Relaxed structures: AlPO4

Biaxial strain was applied to AlPO4 in the (001) plane. Positive strain is tensile. The atoms and the rest of the lattice relaxed, so that the only stress is the imposed one.

AlPO4 (I-4), relaxed in LDA (CP2K):
{"group": "I-4", "cell": {"a": 4.862, "c": 7.322}, "sites": [["Al", "2d", 0, 0.5, 0.75], ["O", "8g", 0.1205, 0.7704, 0.8818], ["P", "2a", 0, 0, 0]]}

AlPO4 (I-4), -0.75% biaxial strain in the (001) plane, relaxed in r2SCAN (our DFT code):
{"group": "I-4", "cell": {"a": 4.96, "c": 7.411}, "sites": [["Al", "2d", 0, 0.5, 0.75], ["O", "8g", 0.1047, 0.7696, 0.8825], ["P", "2a", 0, 0, 0]]}

AlPO4 (I-4), -0.75% biaxial strain in the (001) plane, relaxed in PBEsol (our DFT code):
{"group": "I-4", "cell": {"a": 4.999, "c": 7.433}, "sites": [["Al", "2d", 0, 0.5, 0.75], ["O", "8g", 0.1023, 0.7692, 0.8825], ["P", "2a", 0, 0, 0]]}

AlPO4 (I-4), -0.75% biaxial strain in the (001) plane, relaxed in LDA (CP2K):
{"group": "I-4", "cell": {"a": 4.825, "c": 7.351}, "sites": [["Al", "2d", 0, 0.5, 0.75], ["O", "8g", 0.1242, 0.7703, 0.8822], ["P", "2a", 0, 0, 0]]}

AlPO4 (I-4), -1.5% biaxial strain in the (001) plane, relaxed in r2SCAN (our DFT code):
{"group": "I-4", "cell": {"a": 4.922, "c": 7.436}, "sites": [["Al", "2d", 0, 0.5, 0.75], ["O", "8g", 0.1089, 0.7696, 0.8828], ["P", "2a", 0, 0, 0]]}

AlPO4 (I-4), -1.5% biaxial strain in the (001) plane, relaxed in PBEsol (our DFT code):
{"group": "I-4", "cell": {"a": 4.961, "c": 7.458}, "sites": [["Al", "2d", 0, 0.5, 0.75], ["O", "8g", 0.1066, 0.7692, 0.8827], ["P", "2a", 0, 0, 0]]}

AlPO4 (I-4), -1.5% biaxial strain in the (001) plane, relaxed in LDA (CP2K):
{"group": "I-4", "cell": {"a": 4.789, "c": 7.379}, "sites": [["Al", "2d", 0, 0.5, 0.75], ["O", "8g", 0.1278, 0.7702, 0.8824], ["P", "2a", 0, 0, 0]]}

AlPO4 (I-4), -2.25% biaxial strain in the (001) plane, relaxed in r2SCAN (our DFT code):
{"group": "I-4", "cell": {"a": 4.885, "c": 7.462}, "sites": [["Al", "2d", 0, 0.5, 0.75], ["O", "8g", 0.1129, 0.7695, 0.883], ["P", "2a", 0, 0, 0]]}

AlPO4 (I-4), -2.25% biaxial strain in the (001) plane, relaxed in PBEsol (our DFT code):
{"group": "I-4", "cell": {"a": 4.923, "c": 7.483}, "sites": [["Al", "2d", 0, 0.5, 0.75], ["O", "8g", 0.1108, 0.7691, 0.883], ["P", "2a", 0, 0, 0]]}

AlPO4 (I-4), -2.25% biaxial strain in the (001) plane, relaxed in LDA (CP2K):
{"group": "I-4", "cell": {"a": 4.752, "c": 7.408}, "sites": [["Al", "2d", 0, 0.5, 0.75], ["O", "8g", 0.1314, 0.7701, 0.8827], ["P", "2a", 0, 0, 0]]}

AlPO4 (I-4), -2.25% biaxial strain in the (001) plane, other dimensions held, relaxed in r2SCAN (our DFT code):
{"group": "I-4", "cell": {"a": 4.885, "c": 7.385}, "sites": [["Al", "2d", 0, 0.5, 0.75], ["O", "8g", 0.1158, 0.7703, 0.8824], ["P", "2a", 0, 0, 0]]}

AlPO4 (I-4), -2.25% biaxial strain in the (001) plane, other dimensions held, relaxed in PBEsol (our DFT code):
{"group": "I-4", "cell": {"a": 4.923, "c": 7.408}, "sites": [["Al", "2d", 0, 0.5, 0.75], ["O", "8g", 0.1137, 0.7699, 0.8824], ["P", "2a", 0, 0, 0]]}

AlPO4 (I-4), -2.25% biaxial strain in the (001) plane, other dimensions held, relaxed in LDA (CP2K):
{"group": "I-4", "cell": {"a": 4.752, "c": 7.322}, "sites": [["Al", "2d", 0, 0.5, 0.75], ["O", "8g", 0.1343, 0.771, 0.882], ["P", "2a", 0, 0, 0]]}
